Relaxed structures: Au

In pure Au, one Au atom in 27 was replaced by Mn, Pd or Ag. All runs used one cell of 27 atoms, in which the atoms and the lattice relaxed.

Mn substituting for Au in Au (Fm-3m), 1 in 27, spin-polarized, relaxed in PBE (Quantum ESPRESSO):
{"group": "Fm-3m", "cell": {"a": 12.443}, "sites": [["Au", "24e", 0, 0, 0.3335], ["Au", "32f", 0.1668, 0.1668, 0.3332], ["Au", "48h", 0, 0.1646, 0.1646], ["Mn", "4a", 0, 0, 0]]}

Pd substituting for Au in Au (Fm-3m), 1 in 27, relaxed in PBE (Quantum ESPRESSO):
{"group": "Fm-3m", "cell": {"a": 12.443}, "sites": [["Au", "24e", 0, 0, 0.3332], ["Au", "32f", 0.1667, 0.1667, 0.3333], ["Au", "48h", 0, 0.1657, 0.1657], ["Pd", "4a", 0, 0, 0]]}

Ag substituting for Au in Au (Fm-3m), 1 in 27, relaxed in PBE (Quantum ESPRESSO):
{"group": "Fm-3m", "cell": {"a": 12.463}, "sites": [["Ag", "4a", 0, 0, 0], ["Au", "24e", 0, 0, 0.3331], ["Au", "32f", 0.1668, 0.1668, 0.3332], ["Au", "48h", 0, 0.1663, 0.1663]]}
